Relaxed structures: Hf5PbSe8

Biaxial strain was applied to Hf5PbSe8 in the (100) plane. Positive strain is tensile. Indices refer to the conventional cell of the ordered crystal (C2/m). On the hexagonal axes of the simpler crystal in which Pb and Hf aren't told apart, (100) is of the type {0001}. The atoms and the rest of the lattice relaxed, so that the only stress is the imposed one.

Hf5PbSe8 (C2/m), -2% biaxial strain in the (100) plane, relaxed in r2SCAN+rVV10:
{"group": "C2/m", "cell": {"a": 28.752, "b": 3.541, "c": 6.226, "beta": 95.07}, "sites": [["Hf", "2d", 0, 0.5, 0.5], ["Hf", "4i", 0.138, 0, 0.041], ["Hf", "4i", 0.139, 0.5, 0.5396], ["Pb", "2a", 0, 0, 0], ["Se", "4i", 0.0755, 0, 0.6702], ["Se", "4i", 0.08, 0.5, 0.1915], ["Se", "4i", 0.1946, 0.5, 0.8945], ["Se", "4i", 0.1954, 0, 0.3931]]}

Hf5PbSe8 (C2/m), -2% biaxial strain in the (100) plane, relaxed in rVV10:
{"group": "C2/m", "cell": {"a": 29.126, "b": 3.589, "c": 6.317, "beta": 95.35}, "sites": [["Hf", "2d", 0, 0.5, 0.5], ["Hf", "4i", 0.1393, 0, 0.0433], ["Hf", "4i", 0.1401, 0.5, 0.5416], ["Pb", "2a", 0, 0, 0], ["Se", "4i", 0.0759, 0, 0.6708], ["Se", "4i", 0.081, 0.5, 0.1916], ["Se", "4i", 0.1961, 0.5, 0.8972], ["Se", "4i", 0.1968, 0, 0.3965]]}

Hf5PbSe8 (C2/m), -1% biaxial strain in the (100) plane, relaxed in r2SCAN+rVV10:
{"group": "C2/m", "cell": {"a": 28.547, "b": 3.577, "c": 6.289, "beta": 94.9}, "sites": [["Hf", "2d", 0, 0.5, 0.5], ["Hf", "4i", 0.1377, 0, 0.0424], ["Hf", "4i", 0.1389, 0.5, 0.5403], ["Pb", "2a", 0, 0, 0], ["Se", "4i", 0.0754, 0, 0.671], ["Se", "4i", 0.0797, 0.5, 0.1944], ["Se", "4i", 0.1941, 0.5, 0.8944], ["Se", "4i", 0.1952, 0, 0.3926]]}

Hf5PbSe8 (C2/m), -1% biaxial strain in the (100) plane, relaxed in rVV10:
{"group": "C2/m", "cell": {"a": 28.911, "b": 3.626, "c": 6.381, "beta": 95.02}, "sites": [["Hf", "2d", 0, 0.5, 0.5], ["Hf", "4i", 0.1391, 0, 0.0433], ["Hf", "4i", 0.1401, 0.5, 0.5407], ["Pb", "2a", 0, 0, 0], ["Se", "4i", 0.076, 0, 0.6711], ["Se", "4i", 0.0808, 0.5, 0.1938], ["Se", "4i", 0.1956, 0.5, 0.895], ["Se", "4i", 0.1967, 0, 0.3938]]}

Hf5PbSe8 (C2/m), +1% biaxial strain in the (100) plane, relaxed in r2SCAN+rVV10:
{"group": "C2/m", "cell": {"a": 28.109, "b": 3.649, "c": 6.416, "beta": 94.75}, "sites": [["Hf", "2d", 0, 0.5, 0.5], ["Hf", "4i", 0.1372, 0, 0.0495], ["Hf", "4i", 0.1387, 0.5, 0.5442], ["Pb", "2a", 0, 0, 0], ["Se", "4i", 0.0751, 0, 0.674], ["Se", "4i", 0.079, 0.5, 0.2026], ["Se", "4i", 0.1929, 0.5, 0.8985], ["Se", "4i", 0.1949, 0, 0.3956]]}

Hf5PbSe8 (C2/m), +1% biaxial strain in the (100) plane, relaxed in rVV10:
{"group": "C2/m", "cell": {"a": 28.449, "b": 3.699, "c": 6.51, "beta": 94.85}, "sites": [["Hf", "2d", 0, 0.5, 0.5], ["Hf", "4i", 0.1387, 0, 0.0505], ["Hf", "4i", 0.14, 0.5, 0.5445], ["Pb", "2a", 0, 0, 0], ["Se", "4i", 0.0758, 0, 0.6742], ["Se", "4i", 0.0801, 0.5, 0.2023], ["Se", "4i", 0.1945, 0.5, 0.8991], ["Se", "4i", 0.1965, 0, 0.3967]]}

Hf5PbSe8 (C2/m), +2% biaxial strain in the (100) plane, relaxed in r2SCAN+rVV10:
{"group": "C2/m", "cell": {"a": 27.874, "b": 3.685, "c": 6.479, "beta": 94.81}, "sites": [["Hf", "2d", 0, 0.5, 0.5], ["Hf", "4i", 0.137, 0, 0.0515], ["Hf", "4i", 0.1384, 0.5, 0.5444], ["Pb", "2a", 0, 0, 0], ["Se", "4i", 0.0746, 0, 0.6734], ["Se", "4i", 0.0787, 0.5, 0.2041], ["Se", "4i", 0.1923, 0.5, 0.8991], ["Se", "4i", 0.1947, 0, 0.3963]]}

Hf5PbSe8 (C2/m), +2% biaxial strain in the (100) plane, relaxed in rVV10:
{"group": "C2/m", "cell": {"a": 28.188, "b": 3.736, "c": 6.574, "beta": 94.83}, "sites": [["Hf", "2d", 0, 0.5, 0.5], ["Hf", "4i", 0.1385, 0, 0.0533], ["Hf", "4i", 0.1399, 0.5, 0.5453], ["Pb", "2a", 0, 0, 0], ["Se", "4i", 0.0755, 0, 0.6743], ["Se", "4i", 0.0798, 0.5, 0.2051], ["Se", "4i", 0.194, 0.5, 0.9001], ["Se", "4i", 0.1964, 0, 0.3976]]}

Hf5PbSe8 (C2/m), +2% biaxial strain in the (100) plane, other dimensions held, relaxed in r2SCAN+rVV10:
{"group": "C2/m", "cell": {"a": 28.34, "b": 3.685, "c": 6.481, "beta": 94.94}, "sites": [["Hf", "2d", 0, 0.5, 0.5], ["Hf", "4i", 0.1361, 0, 0.0484], ["Hf", "4i", 0.1373, 0.5, 0.5413], ["Pb", "2a", 0, 0, 0], ["Se", "4i", 0.0744, 0, 0.671], ["Se", "4i", 0.0787, 0.5, 0.1997], ["Se", "4i", 0.1907, 0.5, 0.8961], ["Se", "4i", 0.1928, 0, 0.3946]]}

Hf5PbSe8 (C2/m), +2% biaxial strain in the (100) plane, other dimensions held, relaxed in rVV10:
{"group": "C2/m", "cell": {"a": 28.705, "b": 3.736, "c": 6.575, "beta": 95.19}, "sites": [["Hf", "2d", 0, 0.5, 0.5], ["Hf", "4i", 0.1379, 0, 0.0485], ["Hf", "4i", 0.1387, 0.5, 0.5408], ["Pb", "2a", 0, 0, 0], ["Se", "4i", 0.0753, 0, 0.6705], ["Se", "4i", 0.0801, 0.5, 0.1975], ["Se", "4i", 0.1925, 0.5, 0.8961], ["Se", "4i", 0.1946, 0, 0.3956]]}
